Relaxed structures: In3PSb2

In In3PSb2, every Sb atom was replaced by As or Bi. Each began in the structure of In3PSb2, and the atoms and the lattice relaxed within its symmetry.

In3PSb2 (P4/mmm), unstable to distortion according to a learned potential, relaxed in PBEsol:
{"group": "P4/mmm", "cell": {"a": 3.477, "c": 11.831}, "sites": [["In", "1a", 0, 0, 0], ["In", "2g", 0, 0, 0.3677], ["P", "1d", 0.5, 0.5, 0.5], ["Sb", "2h", 0.5, 0.5, 0.1794]]}

In3PSb2 (P4/mmm), unstable to distortion according to a learned potential, relaxed in HSE06:
{"group": "P4/mmm", "cell": {"a": 3.468, "c": 12.242}, "sites": [["In", "1a", 0, 0, 0], ["In", "2g", 0, 0, 0.3709], ["P", "1d", 0.5, 0.5, 0.5], ["Sb", "2h", 0.5, 0.5, 0.1824]]}

In3PAs2 (P4/mmm), unstable to distortion according to a learned potential, relaxed in PBEsol (doubtful: the cell's symmetry or starting geometry may have kept it from a lower structure):
{"group": "P4/mmm", "cell": {"a": 3.696, "c": 9.238}, "sites": [["As", "2h", 0.5, 0.5, 0.1673], ["In", "1a", 0, 0, 0], ["In", "2g", 0, 0, 0.3396], ["P", "1d", 0.5, 0.5, 0.5]]}

In3PAs2 (P4/mmm), unstable to distortion according to a learned potential, relaxed in HSE06:
{"group": "P4/mmm", "cell": {"a": 3.725, "c": 9.728}, "sites": [["As", "2h", 0.5, 0.5, 0.133], ["In", "1a", 0, 0, 0], ["In", "2g", 0, 0, 0.3471], ["P", "1d", 0.5, 0.5, 0.5]]}

In3PBi2 (P4/mmm), unstable to distortion according to a learned potential, relaxed in PBEsol:
{"group": "P4/mmm", "cell": {"a": 3.514, "c": 12.267}, "sites": [["Bi", "2h", 0.5, 0.5, 0.1829], ["In", "1a", 0, 0, 0], ["In", "2g", 0, 0, 0.3747], ["P", "1d", 0.5, 0.5, 0.5]]}

In3PBi2 (P4/mmm), unstable to distortion according to a learned potential, relaxed in HSE06:
{"group": "P4/mmm", "cell": {"a": 3.507, "c": 12.693}, "sites": [["Bi", "2h", 0.5, 0.5, 0.1844], ["In", "1a", 0, 0, 0], ["In", "2g", 0, 0, 0.3768], ["P", "1d", 0.5, 0.5, 0.5]]}

In3PAs2 (P4/mmm), held on the lattice of In3PSb2, relaxed in r2SCAN:
{"group": "P4/mmm", "cell": {"a": 3.5, "c": 12.138}, "sites": [["As", "2h", 0.5, 0.5, 0.1634], ["In", "1a", 0, 0, 0], ["In", "2g", 0, 0, 0.3519], ["P", "1d", 0.5, 0.5, 0.5]]}

In3PAs2 (P4/mmm), held on the lattice of In3PSb2, relaxed in PBEsol:
{"group": "P4/mmm", "cell": {"a": 3.461, "c": 11.961}, "sites": [["As", "2h", 0.5, 0.5, 0.17], ["In", "1a", 0, 0, 0], ["In", "2g", 0, 0, 0.3496], ["P", "1d", 0.5, 0.5, 0.5]]}

In3PAs2 (P4/mmm), held on the lattice of In3PSb2, relaxed in HSE06:
{"group": "P4/mmm", "cell": {"a": 3.47, "c": 12.233}, "sites": [["As", "2h", 0.5, 0.5, 0.1679], ["In", "1a", 0, 0, 0], ["In", "2g", 0, 0, 0.3505], ["P", "1d", 0.5, 0.5, 0.5]]}
